Monoclinic B2Nb2S7O from first principles

B2Nb2S7O was derived from BTaO4 (I41/amd) by replacing Ta by Nb, then replacing 87.5% of the O by S in an ordered pattern.

PBEsol: plane-wave DFT (VASP), gave the structure
PBE0@PBE: hybrid DFT (GPAW), at the PBEsol geometry
MACE-MPA-0: machine-learned potential, relaxed for itself

Computing times, on virtual CPUs of a shared server
Method | k-points | One run
PBEsol (VASP) | 6×6×6 | not given
PBE0@PBE (GPAW) | 4×4×4 | 11 min on 8 CPUs
MACE-MPA-0 | n/a | under 1 s on 1 CPU
One run is the wall time to compute the 12-atom cell from scratch, at fixed geometry with those k-points, plus any analysis of its bands, orbitals and charges, which differs between methods.

The PBE0@PBE k-mesh misses a band edge, which was reached by a step of 0.19 eV along the PBEsol bands. The formation energy's elemental references include the S8 molecule.

Monoclinic, Cm (No. 8), with a = 9.958 Å, b = 7.720 Å, c = 6.652 Å, β = 130.5°
B 2a (0.968, 0, 0.000), 2a (0.502, 0, 0.250)
S 2a (0.185, 0, 0.371), 4b (0.025, 0.322, 0.466), 4b (0.477, 0.325, 0.788), 2a (0.319, 0, 0.879), 2a (0.678, 0, 0.221)
O 2a (0.849, 0, 0.044)
Nb 2a (0.992, 0, 0.480), 2a (0.504, 0, 0.747)

Property | PBEsol | PBE0@PBE | MACE-MPA-0
Band gap (eV) | 0.28 | 1.72 | n/a
Formation energy (eV/atom) | −0.798 | n/a | −0.730
Volume per atom (Å³) | 16.19 | n/a | 17.62
Bulk modulus (GPa) | n/a | n/a | 69

At 0 K, MACE-MPA-0 finds no imaginary vibration at the zone centre. Its PBEsol energy of mixing from BNbO4 and BNbS4 in the I41/amd structure is +104 meV/atom.